Relaxed structures: HgSb2SeSCl2

In HgSb2SeSCl2, every Hg atom was replaced by Zn or Cd. Each began in the structure of HgSb2SeSCl2, and the atoms and the lattice relaxed within its symmetry.

ZnSb2SeSCl2 (Cm), relaxed in r2SCAN (VASP):
{"group": "Cm", "cell": {"a": 14.224, "b": 3.839, "c": 6.819, "beta": 90.56}, "sites": [["Cl", "2a", 0.0547, 0.5, 0.287], ["Cl", "2a", 0.4658, 0, 0.7891], ["S", "2a", 0.2739, 0, 0.2868], ["Sb", "2a", 0.1648, 0, 0.5759], ["Sb", "2a", 0.4002, 0.5, 0.3244], ["Se", "2a", 0.2369, 0.5, 0.7981], ["Zn", "2a", 0.4036, 0.5, 0.9388]]}

ZnSb2SeSCl2 (Cm), held on the lattice of HgSb2SeSCl2, relaxed in PBEsol (VASP):
{"group": "Cm", "cell": {"a": 13.988, "b": 3.88, "c": 7.301, "beta": 108.48}, "sites": [["Cl", "2a", 0.1305, 0.5, 0.8128], ["Cl", "2a", 0.4168, 0, 0.3285], ["S", "2a", 0.294, 0, 0.7178], ["Sb", "2a", 0.113, 0, 0.4703], ["Sb", "2a", 0.363, 0.5, 0.5582], ["Se", "2a", 0.1523, 0.5, 0.258], ["Zn", "2a", 0.0304, 0, 0.8544]]}

ZnSb2SeSCl2 (Cm), held on the lattice of HgSb2SeSCl2, relaxed in r2SCAN (VASP):
{"group": "Cm", "cell": {"a": 14.686, "b": 3.922, "c": 7.394, "beta": 107.66}, "sites": [["Cl", "2a", 0.0827, 0.5, 0.6622], ["Cl", "2a", 0.3728, 0, 0.1552], ["S", "2a", 0.2027, 0.5, 0.2811], ["Sb", "2a", 0.1408, 0, 0.4549], ["Sb", "2a", 0.3728, 0.5, 0.5068], ["Se", "2a", 0.3567, 0, 0.727], ["Zn", "2a", 0.4716, 0.5, 0.2128]]}
